Relaxed structures: Zn2SiO4

In Zn2SiO4, one Zn atom in 8 was replaced by Be or C. All runs used one cell of 28 atoms, in which the atoms and the lattice relaxed.

Be substituting for Zn in Zn2SiO4 (I-42d), 1 in 8, relaxed in HSE06:
28
Lattice="0.0845 0 6.4206 -6.896 0 -0.0923 0 -6.9213 0" pbc="T T T"
O -5.523 -3.504 0.435
O -1.339 -3.561 0.62
Zn -2.478 -5.152 0.702
O -1.326 -6.745 0.842
Zn -4.524 -1.83 0.771
O -5.548 -0.162 0.86
Si -6.862 -3.516 1.402
Zn -5.14 -5.894 2.339
O -3.522 -4.817 2.308
O -6.759 -4.817 2.369
O -3.365 -2.158 2.351
O -0.02 -2.158 2.418
Zn -1.692 -1.043 2.385
Si -3.419 -3.516 3.275
O -4.732 -0.162 3.817
O -2.058 -6.745 3.927
Zn -5.756 -1.83 3.906
Zn -0.906 -5.152 4.067
O -2.046 -3.561 4.149
O -4.758 -3.504 4.242
Si -3.453 -6.854 4.789
O -6.484 -5.481 5.429
Be -5.098 -4.505 5.549
O -0.014 -1.26 5.462
Zn -1.65 -2.294 5.595
O -3.712 -5.481 5.668
O -3.286 -1.26 5.728
Si -6.743 -6.854 6.309

Be substituting for Zn in Zn2SiO4 (I-42d), 1 in 8, relaxed in PBEsol:
28
Lattice="0.0841 0 6.3886 -6.889 0 -0.0914 0 -6.9088 0" pbc="T T T"
O -5.507 -3.494 0.438
O -1.353 -3.555 0.615
Zn -2.473 -5.146 0.688
O -1.339 -6.735 0.841
Zn -4.52 -1.829 0.773
O -5.527 -0.163 0.859
Si -6.859 -3.508 1.4
Zn -5.135 -5.879 2.327
O -3.515 -4.823 2.289
O -3.354 -2.138 2.334
O -6.756 -4.823 2.365
O -0.028 -2.138 2.412
Zn -1.691 -1.039 2.373
Si -3.411 -3.508 3.255
O -4.744 -0.163 3.796
O -2.043 -6.735 3.905
Zn -5.75 -1.829 3.881
Zn -0.908 -5.146 4.058
O -2.028 -3.555 4.131
O -4.764 -3.494 4.217
Si -3.45 -6.844 4.765
O -6.478 -5.459 5.402
O -0.013 -1.275 5.432
Be -5.093 -4.489 5.521
O -3.708 -5.459 5.641
Zn -1.649 -2.286 5.567
O -3.285 -1.275 5.702
Si -6.737 -6.844 6.278

Be substituting for Zn in Zn2SiO4 (I-42d), 1 in 8, relaxed in r2SCAN:
28
Lattice="0.0861 0 6.4015 -6.8754 0 -0.0939 0 -6.9076 0" pbc="T T T"
O -5.5 -3.496 0.437
O -1.342 -3.554 0.618
Zn -2.473 -5.143 0.692
O -1.33 -6.733 0.839
Zn -4.508 -1.827 0.772
O -5.525 -0.162 0.857
Si -6.844 -3.508 1.399
Zn -5.124 -5.882 2.33
O -3.507 -4.813 2.298
O -3.351 -2.146 2.342
O -6.742 -4.813 2.362
O -0.022 -2.146 2.412
Zn -1.687 -1.035 2.377
Si -3.405 -3.508 3.261
O -4.724 -0.162 3.803
O -2.043 -6.733 3.915
Zn -5.741 -1.827 3.888
Zn -0.9 -5.143 4.062
O -2.032 -3.554 4.137
O -4.749 -3.496 4.223
Si -3.441 -6.843 4.773
O -6.464 -5.467 5.413
O -0.009 -1.266 5.448
Be -5.081 -4.489 5.531
O -3.699 -5.467 5.649
Zn -1.644 -2.291 5.578
O -3.278 -1.266 5.708
Si -6.721 -6.843 6.289

Be substituting for Zn in Zn2SiO4 (I-42d), 1 in 8, relaxed in r2SCAN+D3(BJ):
28
Lattice="0.0878 0 6.3845 -6.8497 0 -0.0959 0 -6.8886 0" pbc="T T T"
O -5.474 -3.491 0.436
O -1.342 -3.54 0.616
Zn -2.463 -5.129 0.686
O -1.331 -6.719 0.833
Zn -4.493 -1.823 0.772
O -5.499 -0.157 0.854
Si -6.819 -3.498 1.392
Zn -5.104 -5.861 2.322
O -3.486 -4.804 2.294
O -3.341 -2.136 2.338
O -6.723 -4.804 2.351
O -0.018 -2.136 2.403
Zn -1.68 -1.033 2.37
Si -3.39 -3.498 3.253
O -4.71 -0.157 3.791
O -2.028 -6.719 3.907
Zn -5.716 -1.823 3.873
Zn -0.896 -5.129 4.055
O -2.017 -3.54 4.125
O -4.735 -3.491 4.209
Si -3.428 -6.825 4.759
O -6.439 -5.449 5.398
O -0.001 -1.268 5.436
Be -5.06 -4.477 5.515
O -3.681 -5.449 5.631
Zn -1.636 -2.28 5.562
O -3.271 -1.268 5.689
Si -6.693 -6.825 6.27

Be substituting for Zn in Zn2SiO4 (I-42d), 1 in 8, relaxed in HISS:
28
Lattice="0.0817 0 6.3981 -6.8534 0 -0.0895 0 -6.8752 0" pbc="T T T"
O -5.489 -3.471 0.439
O -1.331 -3.544 0.621
Zn -2.473 -5.119 0.704
O -1.318 -6.696 0.843
Zn -4.481 -1.816 0.768
O -5.513 -0.166 0.855
Si -6.82 -3.49 1.402
Zn -5.109 -5.868 2.332
O -3.509 -4.784 2.3
O -3.337 -2.142 2.341
O -6.71 -4.784 2.364
O -0.028 -2.142 2.413
Zn -1.683 -1.025 2.377
Si -3.399 -3.49 3.262
O -4.706 -0.166 3.809
O -2.047 -6.696 3.911
Zn -5.738 -1.816 3.896
Zn -0.893 -5.119 4.05
O -2.034 -3.544 4.132
O -4.73 -3.471 4.225
Si -3.431 -6.81 4.772
O -6.449 -5.446 5.414
O -0.025 -1.253 5.445
Be -5.069 -4.467 5.531
O -3.688 -5.446 5.649
Zn -1.642 -2.295 5.576
O -3.259 -1.253 5.707
Si -6.706 -6.81 6.29

C substituting for Zn in Zn2SiO4 (I-42d), 1 in 8, relaxed in HSE06:
28
Lattice="0.1394 0 6.1532 -7.0532 0 -0.1533 0 -7.3705 0" pbc="T T T"
Si -0.072 -0.011 0.002
O -5.742 -3.449 0.111
Zn -2.292 -5.624 0.707
O -1.373 -3.791 0.665
Zn -4.631 -1.694 0.716
O -5.74 -0.126 0.746
O -1.372 -0.014 0.986
Si -7.016 -3.747 1.292
Zn -5.238 -6.249 2.192
O -6.802 -5.064 2.183
O -3.673 -5.064 2.202
O -6.935 -2.377 2.17
O -3.54 -2.377 2.215
Zn -1.711 -1.389 2.269
Si -3.459 -3.747 3.093
O -4.736 -0.126 3.639
O -2.051 -0.014 3.552
Zn -5.845 -1.694 3.669
Zn -1.13 -5.624 3.831
O -2.049 -3.791 3.874
O -4.733 -3.449 4.274
Si -3.35 -0.011 4.537
O -0.073 -6.033 5.327
C -5.168 -4.255 5.269
Zn -1.641 -2.517 5.346
O -0.03 -1.404 5.266
O -3.21 -6.033 5.364
O -3.252 -1.404 5.426

C substituting for Zn in Zn2SiO4 (I-42d), 1 in 8, relaxed in PBEsol:
28
Lattice="0.1348 0 6.1316 -7.0437 0 -0.1478 0 -7.3052 0" pbc="T T T"
O -5.729 -3.449 0.123
Zn -2.288 -5.573 0.709
O -1.403 -3.74 0.675
Zn -4.646 -1.7 0.718
O -5.71 -0.108 0.734
O -1.386 -0.021 0.977
Si 0.026 -3.723 1.446
Zn -5.232 -6.197 2.189
O -6.808 -5.047 2.197
O -3.657 -5.047 2.18
O -6.918 -2.338 2.167
O -3.547 -2.338 2.21
Zn -1.71 -1.397 2.262
Si -3.447 -3.723 3.079
O -2.035 -0.021 3.548
O -4.755 -0.108 3.643
Zn -5.819 -1.7 3.659
Zn -1.132 -5.573 3.816
O -2.018 -3.74 3.85
O -4.736 -3.449 4.254
Si -3.352 -7.301 4.527
O -0.023 -1.397 5.237
O -3.204 -5.916 5.321
O -0.082 -5.916 5.335
C -5.165 -4.274 5.254
Zn -1.643 -2.475 5.328
O -3.263 -1.397 5.42
Si 0.066 -7.301 6.129

C substituting for Zn in Zn2SiO4 (I-42d), 1 in 8, relaxed in r2SCAN:
28
Lattice="0.1371 0 6.1341 -7.0361 0 -0.1506 0 -7.3267 0" pbc="T T T"
Si -0.071 -0.003 -0.002
O -5.724 -3.445 0.123
Zn -2.286 -5.589 0.717
O -1.384 -3.757 0.672
Zn -4.631 -1.693 0.718
O -5.714 -0.112 0.734
O -1.373 -0.018 0.983
Si -7.001 -3.727 1.293
Zn -5.226 -6.216 2.187
O -6.793 -5.046 2.186
O -3.659 -5.046 2.189
O -6.91 -2.353 2.166
O -3.541 -2.353 2.209
Zn -1.708 -1.396 2.263
Si -3.45 -3.727 3.081
O -2.042 -0.018 3.543
O -4.737 -0.112 3.641
Zn -5.82 -1.693 3.656
Zn -1.13 -5.589 3.808
O -2.031 -3.757 3.853
O -4.727 -3.445 4.252
Si -3.345 -0.003 4.527
O -0.025 -1.398 5.245
O -3.193 -5.969 5.34
O -0.085 -5.969 5.32
C -5.157 -4.268 5.254
Zn -1.639 -2.495 5.33
O -3.253 -1.398 5.414

C substituting for Zn in Zn2SiO4 (I-42d), 1 in 8, relaxed in r2SCAN+D3(BJ):
28
Lattice="0.139 0 6.1226 -7.0086 0 -0.1532 0 -7.2834 0" pbc="T T T"
Si -0.07 -7.279 -0.001
O -5.7 -3.448 0.12
Zn -2.268 -5.556 0.712
O -1.391 -3.713 0.684
Zn -4.631 -1.694 0.714
O -5.683 -0.096 0.72
O -1.376 -0.034 0.977
Si -6.975 -3.708 1.288
Zn -5.204 -6.177 2.181
O -6.778 -5.026 2.181
O -3.63 -5.026 2.181
O -6.859 -2.334 2.153
O -3.55 -2.334 2.209
Zn -1.7 -1.409 2.258
Si -3.434 -3.708 3.074
O -2.024 -0.034 3.539
Zn -5.777 -1.694 3.649
O -4.726 -0.096 3.642
Zn -1.132 -5.556 3.803
O -2.009 -3.713 3.831
O -4.708 -3.448 4.242
Si -3.33 -7.279 4.516
C -5.135 -4.274 5.242
O -0.011 -1.386 5.232
O -3.157 -5.905 5.304
O -0.104 -5.905 5.334
Zn -1.631 -2.466 5.319
O -3.25 -1.386 5.406

C substituting for Zn in Zn2SiO4 (I-42d), 1 in 8, relaxed in HISS:
28
Lattice="0.1394 0 6.1274 -7.0136 0 -0.1536 0 -7.3183 0" pbc="T T T"
Si -0.069 -0.011 0.001
O -5.708 -3.411 0.112
Zn -2.301 -5.581 0.718
O -1.362 -3.776 0.66
Zn -4.584 -1.68 0.713
O -5.707 -0.137 0.743
O -1.359 -7.315 0.984
Si -6.974 -3.717 1.282
Zn -5.208 -6.216 2.183
O -6.752 -5.024 2.169
O -3.664 -5.024 2.196
O -6.91 -2.359 2.163
O -3.506 -2.359 2.202
Zn -1.701 -1.363 2.259
Si -3.442 -3.717 3.083
O -2.043 -7.315 3.534
O -4.709 -0.137 3.622
Zn -5.832 -1.68 3.652
Zn -1.101 -5.581 3.801
O -2.04 -3.776 3.859
O -4.708 -3.411 4.253
Si -3.333 -0.011 4.518
C -5.138 -4.208 5.246
O -0.04 -1.4 5.248
O -0.06 -6.003 5.286
Zn -1.631 -2.519 5.323
O -3.203 -6.003 5.36
O -3.223 -1.4 5.398
